Crystal record: TaNb3W4 (I4mm)

TaNb3W4 was built from NbW (Fd-3m) by rearranging the Nb and W atoms into a pattern of space group P4/nmm, then replacing 25% of the Nb by Ta in an ordered pattern.

How was it computed?
VASP relaxed the cell in r2SCAN, with PBE PAW potentials (Nb_sv, Ta_pv, W_sv), a 450 eV cutoff, Gaussian smearing of 0.1 eV. A copy was also relaxed with PBEsol (VASP) and the machine-learned potential PET-OMat-S.

Computing times, on virtual CPUs of a shared Intel Xeon server
Method | k-points | One run
r2SCAN (VASP) | 9×9×9 | not given
r2SCAN (GPAW) | 9×9×9 | 8.3 min on 8 CPUs
PBEsol (VASP) | 9×9×9 | not given
MS0 (VASP) | 9×9×9 | not given
PET-OMat-S | n/a | under 1 s on 1 CPU
PBEsol+DMFT (w2dynamics) | 8×8×8 | not given
One run is the wall time to compute the 8-atom cell from scratch, at fixed geometry with those k-points, plus any analysis of its bands, orbitals and charges, which differs between methods. DMFT's k-points and times are for primitive cells, which can have fewer atoms, and one run covers its bands and all the iterations of its loop.

The density of states is a broadened average over interpolated bands, and can be 20% or more from the value at the Fermi level itself. The k-mesh alone can make changes of about 3% in the density of states, so its trend here is hardly resolved.

Where are the atoms?
The crystal is tetragonal (I4mm). Its primitive cell in extended XYZ format, in Å:
8
Lattice="0 -3.2136 3.2136 0 -3.2136 -3.2136 6.5267 -3.2136 0" pbc="T T T"
Ta 4.935 -4.82 1.607
Nb 4.922 -4.82 -1.607
Nb 3.229 -6.427 0
Nb 3.229 -3.214 0
W 1.598 -4.82 1.607
W 1.582 -4.82 -1.607
W 0.043 -6.427 0
W 0.043 -3.214 0

What does the calculation predict?
Method | Formation energy (eV/atom) | Volume per atom (Å³) | Bulk modulus (GPa) | Density of states within 0.4 eV of E_F (states/eV per atom)
r2SCAN | −0.054 | 16.85 | n/a | 0.67
PBEsol | −0.060 | 16.50 | n/a | 0.66
PET-OMat-S | −0.037 | 17.12 | 226 | n/a

It has no band gap in r2SCAN, and the states at the Fermi level are mainly W d and Nb d. Dynamical mean-field theory (PBEsol+DMFT in w2dynamics; U = 3 eV and J = 0.48 eV on Nb d) describes the paramagnet at 600 K. Such results depend on U and J. The paramagnet is a Fermi liquid. It has a mass enhancement of 1.0 and no large unscreened d moment.

What is known of its stability?
At 0 K, PET-OMat-S finds no imaginary vibration in a supercell of 64 atoms.